Relaxed structures: Mg2Pb5S5Se2

One point defect at a time was put into Mg2Pb5S5Se2: Se vacancy (next to 6 Mg); Se-on-Pb antisite (site 5 of 5). The perfect cell has 42 atoms. Its lattice was held, and the atoms relaxed.

A neutral Se vacancy (next to 6 Mg) in Mg2Pb5S5Se2 (Cm), 42-atom cell, relaxed in r2SCAN:
41
Lattice="6.1487 3.5502 -0.0001 -0.0002 -7.1 -0.0001 -2.0492 -1.1836 -23.8824" pbc="T T T"
Mg 0.001 -4.994 -23.876
Mg 3.875 -4.603 -23.875
Mg 2.275 -1.054 -23.876
Se 2.048 -5.916 -22.204
Se 4.099 -2.369 -22.204
Mg 0 -6.843 -20.519
Mg 2.272 -3.678 -20.519
Mg 3.876 -0.128 -20.521
S -0.001 -4.527 -19.553
S 1.873 -1.285 -19.553
S 4.277 2.264 -19.552
Pb 0 -2.366 -17.497
Pb 2.051 -5.915 -17.41
Pb 4.1 -2.365 -17.41
S 0.001 -7.028 -15.843
S 2.112 -3.584 -15.843
S 4.041 -0.033 -15.844
Pb -0.002 -4.712 -13.896
Pb 2.031 -1.193 -13.899
Pb 4.117 2.355 -13.896
Se 4.095 -2.363 -12.078
Se 2.051 1.178 -12.077
Se 0.005 -2.364 -12.012
Pb -0.001 -7.094 -10.136
Pb 2.054 -3.554 -10.135
Pb 4.097 -0.001 -10.134
S -0.002 -4.725 -8.253
S 2.043 -1.187 -8.308
S 4.106 2.36 -8.254
Pb 0.01 -2.362 -6.615
Pb 4.09 -2.361 -6.619
Pb 2.051 1.172 -6.619
S -0.058 -7.066 -4.661
S 2.051 -3.618 -4.661
S 4.15 0.028 -4.665
Pb -0.002 -4.733 -3.106
Pb 4.099 2.363 -3.106
Pb 2.049 -1.184 -3.013
S 0.177 -2.265 -0.969
S 3.925 -2.266 -0.977
S 2.05 0.981 -0.975

A neutral Se vacancy (next to 6 Mg) in Mg2Pb5S5Se2 (Cm), 42-atom cell, relaxed in PBEsol (doubtful: it relaxed to a cell whose proportions differ from the given one's by over 8%):
41
Lattice="6.0951 3.5201 -0.0002 -0.001 -7.0386 -0.0002 -2.0304 -1.1741 -23.5788" pbc="T T T"
Se 2.03 -5.864 -21.919
Se 4.065 -2.349 -21.919
Mg -0.003 -6.799 -20.244
Mg 2.237 -3.641 -20.245
Mg 3.851 -0.122 -20.244
S -0.005 -4.497 -19.265
S 1.856 -1.275 -19.267
S 4.231 2.245 -19.264
Pb 2.028 -5.867 -17.2
Pb -0.005 -2.349 -17.223
Pb 4.06 -2.347 -17.2
S -0.004 -6.976 -15.615
S 2.085 -3.553 -15.615
S 4.007 -0.032 -15.612
Pb -0.006 -4.674 -13.72
Pb 2.011 -1.184 -13.726
Pb 4.077 2.332 -13.72
Se 0.004 -2.344 -11.861
Se 4.058 -2.343 -11.916
Se 2.032 1.167 -11.916
Pb -0.004 -7.03 -9.997
Pb 2.037 -3.527 -9.997
Pb 4.062 -0.001 -9.998
S 0.002 -4.684 -8.174
S 2.028 -1.175 -8.222
S 4.073 2.343 -8.174
Pb 0.016 -2.338 -6.528
Pb 4.058 -2.335 -6.533
Pb 2.04 1.163 -6.533
S -0.05 -7.006 -4.634
S 2.036 -3.579 -4.634
S 4.117 0.031 -4.635
Pb 0.004 -4.692 -3.052
Pb 4.067 2.348 -3.052
Pb 2.037 -1.171 -3.025
S 0.173 -2.247 -0.994
S 3.896 -2.246 -0.996
S 2.036 0.978 -0.995
Mg 2.033 -3.761 -0.006
Mg 5.886 -3.397 -0.005
Mg 4.276 0.123 -0.006

A neutral Se-on-Pb antisite (site 5 of 5) in Mg2Pb5S5Se2 (Cm), 42-atom cell, relaxed in r2SCAN:
42
Lattice="6.1487 3.5502 -0.0001 -0.0002 -7.1 -0.0001 -2.0492 -1.1836 -23.8824" pbc="T T T"
Mg -1.999 -8.231 -23.757
Mg 0.071 -4.716 -23.757
Mg 2.13 -1.137 -23.748
Se 2.121 -5.835 -22.303
Se 4.206 -2.346 -22.303
Se 0.107 -2.305 -22.159
Mg 0.116 -7.008 -20.713
Mg 2.188 -3.495 -20.713
Mg 4.295 0.113 -20.714
S 2.414 -0.973 -19.51
S 0.122 -4.822 -19.329
S 4.083 -4.583 -19.33
Pb 4.163 -2.236 -17.7
Pb 2.195 1.173 -17.7
Se 0.328 -2.177 -17.043
S 1.718 -3.417 -15.794
S -0.051 -0.354 -15.794
S 3.936 -0.094 -15.401
Pb -0.138 -4.76 -13.946
Pb 4.007 2.261 -13.946
Pb 2.04 -1.189 -13.74
Se -0.234 -2.501 -12.135
Se 1.932 -5.95 -11.91
Se 4.012 -2.451 -11.911
Pb -0.07 -7.134 -10.055
Pb 1.985 -3.594 -10.055
Pb 3.998 -0.058 -10.095
S -0.073 -4.832 -8.333
S 3.977 -4.748 -8.333
S 1.968 -1.23 -8.301
Pb 4.049 -2.392 -6.55
Pb 2.003 1.152 -6.55
Pb -0.043 -2.392 -6.541
S 1.996 -3.578 -4.812
S -0.05 -0.033 -4.812
S 4.082 -0.01 -4.78
Pb 0.002 -4.729 -3.031
Pb 2.061 -1.177 -3.023
Pb 4.104 2.366 -3.031
S 0.029 -2.35 -1.225
S 4.084 -2.33 -1.236
S 2.074 1.151 -1.236

A neutral Se-on-Pb antisite (site 5 of 5) in Mg2Pb5S5Se2 (Cm), 42-atom cell, relaxed in PBEsol (doubtful: it relaxed to a cell whose proportions differ from the given one's by over 8%):
42
Lattice="6.0951 3.5201 -0.0002 -0.001 -7.0386 -0.0002 -2.0304 -1.1741 -23.5788" pbc="T T T"
Mg -1.974 -8.165 -23.427
Mg 0.07 -4.667 -23.427
Mg 2.114 -1.127 -23.414
Se 2.106 -5.783 -21.969
Se 4.173 -2.324 -21.969
Se 0.111 -2.284 -21.887
Mg 0.115 -6.955 -20.371
Mg 2.162 -3.462 -20.371
Mg 4.266 0.117 -20.397
S 2.364 -0.981 -19.223
S 0.134 -4.688 -19.024
S 4.134 -4.578 -19.024
Pb 4.113 -2.22 -17.396
Pb 2.167 1.153 -17.396
Se 0.217 -2.221 -16.939
S 1.713 -3.378 -15.677
S -0.037 -0.347 -15.677
S 3.913 -0.087 -15.251
Pb -0.119 -4.744 -13.794
Pb 3.96 2.269 -13.794
Pb 1.996 -1.194 -13.634
Se -0.218 -2.473 -11.989
Se 1.919 -5.888 -11.818
Se 3.987 -2.432 -11.818
Pb 1.956 -3.559 -9.956
Pb 3.959 -0.06 -9.975
Pb -0.071 -0.046 -9.956
S -0.074 -4.772 -8.253
S 3.957 -4.717 -8.254
S 1.948 -1.221 -8.219
Pb -0.049 -2.375 -6.471
Pb 4.013 -2.371 -6.47
Pb 1.985 1.142 -6.47
S 1.987 -3.544 -4.757
S -0.042 -0.027 -4.757
S 4.038 -0.015 -4.737
Pb 0.003 -4.691 -2.98
Pb 2.04 -1.169 -2.981
Pb 4.067 2.348 -2.98
S 0.024 -2.333 -1.2
S 4.063 -2.318 -1.216
S 2.057 1.158 -1.216
